Computed properties of TiTaRu2Al4 (P4mm)

TiTaRu2Al4 was built from TiTaCo2Al4 (P4mm; itself made from TiTaAl6 by substitution) by replacing Co by Ru.

We optimised the atoms and lattice with plane-wave r2SCAN in VASP, keeping the symmetry. We then ran the hybrid HSE06 (VASP) on the result. For comparison we relaxed it with PBEsol (Quantum ESPRESSO) and the machine-learned potential PET-OMat-S.

Computing times, on virtual CPUs of a shared Intel Xeon server
Method | k-points | One run
r2SCAN (VASP) | 9×9×5 | not given
r2SCAN (GPAW) | 9×9×5 | 2.2 min on 4 CPUs
PBEsol (Quantum ESPRESSO) | 9×9×5 | not given
LAK (VASP) | 9×9×5 | not given
r2SCAN-L (VASP) | 9×9×5 | not given
HSE06 (VASP) | 8×8×4 | not given
PET-OMat-S | n/a | under 1 s on 1 CPU
One run is the wall time to compute the 8-atom cell from scratch, at fixed geometry with those k-points, plus any analysis of its bands, orbitals and charges, which differs between methods. HSE06 (VASP) takes its exact exchange from every second k-point along each axis.

HSE06 tends to make a metal's bands too wide and its moments too large, so a GGA is often nearer to measurement. The density of states is a broadened average over interpolated bands, and can be 20% or more from the value at the Fermi level itself. The k-mesh alone can make changes of about 3% in the density of states, so its trend here is hardly resolved.

{"space_group": "P4mm (No. 99)", "abc_angstrom": [4.103, 4.103, 7.419], "angles": [90, 90, 90], "sites": [["Al", "1b", 0.5, 0.5, 0.0328], ["Al", "1a", 0, 0, 0.4741], ["Al", "2c", 0, 0.5, 0.7481], ["Ti", "1b", 0.5, 0.5, 0.4612], ["Ru", "2c", 0, 0.5, 0.2553], ["Ta", "1a", 0, 0, 0.0251]]}

Formation energy (eV/atom): r2SCAN gives −0.383, PBEsol gives −0.336, PET-OMat-S gives −0.370
Volume per atom (Å³): r2SCAN gives 15.61, PBEsol gives 15.52, PET-OMat-S gives 15.90
Bulk modulus (GPa): PET-OMat-S gives 119
Density of states at E_F (states/eV per atom): r2SCAN gives 0.62, HSE06 gives 0.41, PBEsol gives 0.69

It has no band gap in r2SCAN, and the states at the Fermi level are mainly Ru d, Ti d and Ta d. It has none in HSE06 either.

At 0 K, PET-OMat-S finds no imaginary vibration in a supercell of 32 atoms.